Relaxed structures: MgLa2Y

In MgLa2Y, every Mg atom was replaced by Al, Sc or Ag. Each began in the structure of MgLa2Y, and the atoms and the lattice relaxed within its symmetry.

MgLa2Y (I-4m2), relaxed in mBEEF (VASP):
{"group": "I-4m2", "cell": {"a": 5.007, "c": 10.189}, "sites": [["La", "2a", 0, 0, 0], ["La", "2d", 0, 0.5, 0.75], ["Mg", "2c", 0, 0.5, 0.25], ["Y", "2b", 0, 0, 0.5]]}

MgLa2Y (I-4m2), relaxed in r2SCAN+SOC (our DFT code):
{"group": "I-4m2", "cell": {"a": 5.025, "c": 10.313}, "sites": [["La", "2a", 0, 0, 0], ["La", "2d", 0, 0.5, 0.75], ["Mg", "2c", 0, 0.5, 0.25], ["Y", "2b", 0, 0, 0.5]]}

MgLa2Y (I-4m2), relaxed in HISS (our DFT code):
{"group": "I-4m2", "cell": {"a": 5.1, "c": 10.424}, "sites": [["La", "2a", 0, 0, 0], ["La", "2d", 0, 0.5, 0.75], ["Mg", "2c", 0, 0.5, 0.25], ["Y", "2b", 0, 0, 0.5]]}

MgLa2Y (I-4m2), relaxed in HSE06 (our DFT code):
{"group": "I-4m2", "cell": {"a": 5.06, "c": 10.351}, "sites": [["La", "2a", 0, 0, 0], ["La", "2d", 0, 0.5, 0.75], ["Mg", "2c", 0, 0.5, 0.25], ["Y", "2b", 0, 0, 0.5]]}

AlLa2Y (I-4m2), unstable to distortion according to a learned potential, relaxed in PBEsol (our DFT code):
{"group": "I-4m2", "cell": {"a": 4.785, "c": 9.788}, "sites": [["Al", "2c", 0, 0.5, 0.25], ["La", "2a", 0, 0, 0], ["La", "2d", 0, 0.5, 0.75], ["Y", "2b", 0, 0, 0.5]]}

AlLa2Y (I-4m2), unstable to distortion according to a learned potential, relaxed in mBEEF (VASP):
{"group": "I-4m2", "cell": {"a": 4.862, "c": 9.918}, "sites": [["Al", "2c", 0, 0.5, 0.25], ["La", "2a", 0, 0, 0], ["La", "2d", 0, 0.5, 0.75], ["Y", "2b", 0, 0, 0.5]]}

AlLa2Y (I-4m2), unstable to distortion according to a learned potential, relaxed in r2SCAN+SOC (our DFT code):
{"group": "I-4m2", "cell": {"a": 4.877, "c": 10.004}, "sites": [["Al", "2c", 0, 0.5, 0.25], ["La", "2a", 0, 0, 0], ["La", "2d", 0, 0.5, 0.75], ["Y", "2b", 0, 0, 0.5]]}

AlLa2Y (I-4m2), unstable to distortion according to a learned potential, relaxed in HISS (our DFT code):
{"group": "I-4m2", "cell": {"a": 4.915, "c": 10.133}, "sites": [["Al", "2c", 0, 0.5, 0.25], ["La", "2a", 0, 0, 0], ["La", "2d", 0, 0.5, 0.75], ["Y", "2b", 0, 0, 0.5]]}

AlLa2Y (I-4m2), unstable to distortion according to a learned potential, relaxed in HSE06 (our DFT code):
{"group": "I-4m2", "cell": {"a": 4.895, "c": 10.068}, "sites": [["Al", "2c", 0, 0.5, 0.25], ["La", "2a", 0, 0, 0], ["La", "2d", 0, 0.5, 0.75], ["Y", "2b", 0, 0, 0.5]]}

ScLa2Y (I-4m2), relaxed in PBEsol (our DFT code):
{"group": "I-4m2", "cell": {"a": 4.939, "c": 10.029}, "sites": [["La", "2a", 0, 0, 0], ["La", "2d", 0, 0.5, 0.75], ["Sc", "2c", 0, 0.5, 0.25], ["Y", "2b", 0, 0, 0.5]]}

ScLa2Y (I-4m2), relaxed in mBEEF (VASP):
{"group": "I-4m2", "cell": {"a": 5.054, "c": 10.184}, "sites": [["La", "2a", 0, 0, 0], ["La", "2d", 0, 0.5, 0.75], ["Sc", "2c", 0, 0.5, 0.25], ["Y", "2b", 0, 0, 0.5]]}

ScLa2Y (I-4m2), relaxed in r2SCAN+SOC (our DFT code):
{"group": "I-4m2", "cell": {"a": 5.073, "c": 10.238}, "sites": [["La", "2a", 0, 0, 0], ["La", "2d", 0, 0.5, 0.75], ["Sc", "2c", 0, 0.5, 0.25], ["Y", "2b", 0, 0, 0.5]]}

ScLa2Y (I-4m2), relaxed in HISS (our DFT code):
{"group": "I-4m2", "cell": {"a": 5.214, "c": 10.229}, "sites": [["La", "2a", 0, 0, 0], ["La", "2d", 0, 0.5, 0.75], ["Sc", "2c", 0, 0.5, 0.25], ["Y", "2b", 0, 0, 0.5]]}

ScLa2Y (I-4m2), relaxed in HSE06 (our DFT code):
{"group": "I-4m2", "cell": {"a": 5.144, "c": 10.208}, "sites": [["La", "2a", 0, 0, 0], ["La", "2d", 0, 0.5, 0.75], ["Sc", "2c", 0, 0.5, 0.25], ["Y", "2b", 0, 0, 0.5]]}

AgLa2Y (I-4m2), unstable to distortion according to a learned potential, relaxed in PBEsol (our DFT code):
{"group": "I-4m2", "cell": {"a": 4.711, "c": 10.144}, "sites": [["Ag", "2c", 0, 0.5, 0.25], ["La", "2a", 0, 0, 0], ["La", "2d", 0, 0.5, 0.75], ["Y", "2b", 0, 0, 0.5]]}

AgLa2Y (I-4m2), unstable to distortion according to a learned potential, relaxed in mBEEF (VASP):
{"group": "I-4m2", "cell": {"a": 4.78, "c": 10.392}, "sites": [["Ag", "2c", 0, 0.5, 0.25], ["La", "2a", 0, 0, 0], ["La", "2d", 0, 0.5, 0.75], ["Y", "2b", 0, 0, 0.5]]}

AgLa2Y (I-4m2), unstable to distortion according to a learned potential, relaxed in r2SCAN+SOC (our DFT code):
{"group": "I-4m2", "cell": {"a": 4.773, "c": 10.497}, "sites": [["Ag", "2c", 0, 0.5, 0.25], ["La", "2a", 0, 0, 0], ["La", "2d", 0, 0.5, 0.75], ["Y", "2b", 0, 0, 0.5]]}

AgLa2Y (I-4m2), unstable to distortion according to a learned potential, relaxed in HISS (our DFT code):
{"group": "I-4m2", "cell": {"a": 4.86, "c": 10.672}, "sites": [["Ag", "2c", 0, 0.5, 0.25], ["La", "2a", 0, 0, 0], ["La", "2d", 0, 0.5, 0.75], ["Y", "2b", 0, 0, 0.5]]}

AgLa2Y (I-4m2), unstable to distortion according to a learned potential, relaxed in HSE06 (our DFT code):
{"group": "I-4m2", "cell": {"a": 4.831, "c": 10.55}, "sites": [["Ag", "2c", 0, 0.5, 0.25], ["La", "2a", 0, 0, 0], ["La", "2d", 0, 0.5, 0.75], ["Y", "2b", 0, 0, 0.5]]}

AgLa2Y (I-4m2), held on the lattice of MgLa2Y, relaxed in r2SCAN (our DFT code):
{"group": "I-4m2", "cell": {"a": 5.028, "c": 10.298}, "sites": [["Ag", "2c", 0, 0.5, 0.25], ["La", "2a", 0, 0, 0], ["La", "2d", 0, 0.5, 0.75], ["Y", "2b", 0, 0, 0.5]]}

AgLa2Y (I-4m2), held on the lattice of MgLa2Y, relaxed in PBEsol (our DFT code):
{"group": "I-4m2", "cell": {"a": 4.923, "c": 10.073}, "sites": [["Ag", "2c", 0, 0.5, 0.25], ["La", "2a", 0, 0, 0], ["La", "2d", 0, 0.5, 0.75], ["Y", "2b", 0, 0, 0.5]]}

AgLa2Y (I-4m2), held on the lattice of MgLa2Y, relaxed in mBEEF (VASP):
{"group": "I-4m2", "cell": {"a": 5.008, "c": 10.188}, "sites": [["Ag", "2c", 0, 0.5, 0.25], ["La", "2a", 0, 0, 0], ["La", "2d", 0, 0.5, 0.75], ["Y", "2b", 0, 0, 0.5]]}

AgLa2Y (I-4m2), held on the lattice of MgLa2Y, relaxed in r2SCAN+SOC (our DFT code):
{"group": "I-4m2", "cell": {"a": 5.025, "c": 10.313}, "sites": [["Ag", "2c", 0, 0.5, 0.25], ["La", "2a", 0, 0, 0], ["La", "2d", 0, 0.5, 0.75], ["Y", "2b", 0, 0, 0.5]]}

AgLa2Y (I-4m2), held on the lattice of MgLa2Y, relaxed in HISS (our DFT code):
{"group": "I-4m2", "cell": {"a": 5.1, "c": 10.424}, "sites": [["Ag", "2c", 0, 0.5, 0.25], ["La", "2a", 0, 0, 0], ["La", "2d", 0, 0.5, 0.75], ["Y", "2b", 0, 0, 0.5]]}

AgLa2Y (I-4m2), held on the lattice of MgLa2Y, relaxed in HSE06 (our DFT code):
{"group": "I-4m2", "cell": {"a": 5.06, "c": 10.351}, "sites": [["Ag", "2c", 0, 0.5, 0.25], ["La", "2a", 0, 0, 0], ["La", "2d", 0, 0.5, 0.75], ["Y", "2b", 0, 0, 0.5]]}
